Tetragonal ErAlP2O8 from first principles

ErAlP2O8 was modelled from ScPO4 (I41/amd) by replacing 50% of the Sc by Er in an ordered pattern, then replacing Sc by Al.

Method
We optimised the atoms and lattice with plane-wave PBEsol in VASP, keeping the symmetry. For comparison we relaxed it with the machine-learned potential SevenNet-0.

Computing times, on virtual CPUs of a shared Intel Xeon server
Method | k-points | One run
PBEsol (VASP) | 6×6×6 | 4.5 min on 16 CPUs
SevenNet-0 | n/a | under 1 s on 1 CPU
One run is the wall time to compute the 12-atom cell from scratch, at fixed geometry with those k-points, plus any analysis of its bands, orbitals and charges, which differs between methods.

A machine-learned potential finds that this structure, once disturbed, distorts and gains at least 42 meV per atom. PBEsol often misses the gap of magnetic compounds like this one. The formation energy's elemental references include orthorhombic P. PBEsol: Without U the 4f levels lie too near the Fermi level. The spins were started parallel, and another order may lie lower. A review of the runs doubts the band gap and formation energy from PBEsol (VASP), as the run may have ended in a false, metastable or unconverged electronic or spin state.

Structure
The crystal is tetragonal, I-4m2 (No. 119), with a = 6.619 Å, c = 5.757 Å. Its sites are O 8i (0, 0.187, 0.337), 8i (0.327, 0, 0.070); P 2d (1/2, 0, 1/4), 2b (0, 0, 1/2); Er 2a (0, 0, 0); Al 2c (0, 1/2, 1/4). Al has 8 O at 2.13 to 2.17 Å.

Properties
Property | Method and value
Formation energy (eV/atom) | PBEsol gives −2.664, SevenNet-0 gives −2.693
Spin moment per atom (μB) | PBEsol gives 0.25
Volume per atom (Å³) | PBEsol gives 10.51, SevenNet-0 gives 10.74

It has no band gap in PBEsol.

Stability
At 0 K, SevenNet-0 finds it unstable, with imaginary vibration at the zone centre (down to 84i cm⁻¹).